Relaxed structures: ThTe2I2

Sheets with different numbers of (001) layers were taken from layered ThTe2I2, stacked as in the bulk. Each sheet stands free in vacuum, and its atoms and in-plane lattice relaxed.

ThTe2I2 (C2/m), relaxed in r2SCAN+D3(BJ):
{"group": "C2/m", "cell": {"a": 7.685, "b": 14.433, "c": 7.788, "beta": 110.6}, "sites": [["I", "8j", 0.2293, 0.2084, 0.746], ["Te", "4i", 0.1317, 0, 0.3407], ["Te", "4i", 0.1575, 0.5, 0.8791], ["Th", "4g", 0, 0.1422, 0]]}

ThTe2I2 (C2/m), relaxed in rVV10:
{"group": "C2/m", "cell": {"a": 7.674, "b": 14.583, "c": 7.723, "beta": 111.09}, "sites": [["I", "8j", 0.2313, 0.207, 0.7416], ["Te", "4i", 0.1344, 0, 0.3505], ["Te", "4i", 0.1504, 0.5, 0.876], ["Th", "4g", 0, 0.1416, 0]]}

A sheet of ThTe2I2 (C2/m), 1 layer, relaxed in r2SCAN+D3(BJ):
10
Lattice="8.1503 -0.0998 0 -3.617 6.8738 0 0 0 18.0504" pbc="T T F"
Te -3.557 6.76 6.551
I 4.356 0.67 7.136
I 1.514 3.563 7.136
Te -2.541 4.829 8.194
Th 1.818 0.957 9.025
Th 2.715 5.817 9.025
Te -1.076 2.045 9.856
I 3.019 3.211 10.914
I 0.177 6.104 10.914
Te -0.06 0.114 11.499

A sheet of ThTe2I2 (C2/m), 1 layer, relaxed in rVV10:
10
Lattice="8.1792 -0.081 0 -3.6141 6.8681 0 0 0 18.0504" pbc="T T F"
Te -3.558 6.762 6.516
I 4.38 0.719 7.112
I 1.492 3.584 7.112
Te -2.521 4.791 8.192
Th 1.825 0.96 9.025
Th 2.74 5.827 9.025
Te -1.093 2.077 9.859
I 3.073 3.203 10.938
I 0.185 6.068 10.938
Te -0.056 0.106 11.535

A sheet of ThTe2I2 (C2/m), 2 layers, relaxed in r2SCAN+D3(BJ):
20
Lattice="8.16 -0.0722 0 -3.5985 6.8386 0 0 0 25.2558" pbc="T T F"
Te -3.541 6.729 6.497
I 4.371 0.706 7.091
I 1.505 3.564 7.091
Te -2.522 4.793 8.134
Th 1.819 0.952 8.969
Th 2.747 5.806 8.969
Te -1.07 2.033 9.849
I 3.044 3.19 10.831
I 0.209 6.064 10.831
Te -0.039 0.074 11.457
Te -2.256 4.287 13.798
I 2.821 1.099 14.425
I 2.058 5.063 14.425
Te -1.225 2.328 15.407
Th 4.046 3.337 16.287
Th -0.48 5.321 16.287
Te -3.371 6.407 17.122
I 4.361 0.725 18.165
I 1.494 3.583 18.165
Te -2.352 4.47 18.759

A sheet of ThTe2I2 (C2/m), 2 layers, relaxed in rVV10:
20
Lattice="8.2065 -0.0409 0 -3.5929 6.8279 0 0 0 25.2558" pbc="T T F"
Te -3.549 6.744 6.502
I 4.396 0.782 7.112
I 1.48 3.607 7.112
Te -2.507 4.765 8.174
Th 1.819 0.973 9.009
Th 2.782 5.839 9.009
Te -1.096 2.083 9.902
I 3.099 3.196 10.887
I 0.224 6.043 10.887
Te -0.039 0.074 11.542
Te -2.252 4.28 13.714
I 2.816 1.117 14.369
I 2.098 5.098 14.369
Te -1.195 2.272 15.353
Th 4.097 3.341 16.247
Th -0.46 5.302 16.247
Te -3.377 6.417 17.082
I 4.435 0.707 18.144
I 1.519 3.532 18.144
Te -2.336 4.438 18.753

A sheet of ThTe2I2 (C2/m), 3 layers, relaxed in r2SCAN+D3(BJ):
30
Lattice="8.1646 -0.0626 0 -3.5925 6.8272 0 0 0 32.4612" pbc="T T F"
Te -3.542 6.731 6.454
I 4.368 0.724 7.05
I 1.502 3.575 7.05
Te -2.522 4.793 8.089
Th 1.814 0.963 8.927
Th 2.751 5.815 8.927
Te -1.074 2.042 9.809
I 3.045 3.198 10.788
I 0.212 6.066 10.788
Te -0.042 0.08 11.414
Te -2.254 4.284 13.747
I 2.804 1.105 14.379
I 2.074 5.079 14.379
Te -1.22 2.318 15.347
Th 4.059 3.336 16.231
Th -0.476 5.309 16.231
Te -3.362 6.389 17.114
I 4.371 0.713 18.082
I 1.509 3.566 18.082
Te -2.328 4.423 18.714
Te -0.947 1.8 21.047
I 3.371 2.579 21.674
I 0.538 5.447 21.674
Te -3.508 6.666 22.652
Th 5.361 0.855 23.535
Th 0.831 2.83 23.535
Te -2.06 3.914 24.372
I 2.807 1.094 25.411
I 2.081 5.07 25.411
Te -1.04 1.976 26.007

A sheet of ThTe2I2 (C2/m), 3 layers, relaxed in rVV10:
30
Lattice="8.2191 -0.0261 0 -3.5861 6.8151 0 0 0 32.4612" pbc="T T F"
Te -3.551 6.749 6.52
I 4.393 0.809 7.132
I 1.478 3.626 7.132
Te -2.51 4.771 8.193
Th 1.812 0.991 9.025
Th 2.79 5.857 9.025
Te -1.104 2.098 9.92
I 3.1 3.213 10.9
I 0.229 6.054 10.9
Te -0.046 0.087 11.556
Te -2.257 4.289 13.702
I 2.79 1.142 14.369
I 2.112 5.136 14.369
Te -1.197 2.274 15.338
Th 4.11 3.361 16.231
Th -0.464 5.305 16.231
Te -3.377 6.418 17.123
I 4.442 0.709 18.092
I 1.534 3.53 18.092
Te -2.317 4.403 18.759
Te -0.942 1.79 20.905
I 3.416 2.612 21.561
I 0.545 5.453 21.561
Te -3.47 6.594 22.542
Th 5.419 0.86 23.436
Th 0.855 2.809 23.436
Te -2.064 3.922 24.268
I 2.838 1.042 25.329
I 2.167 5.04 25.329
Te -1.022 1.943 25.941
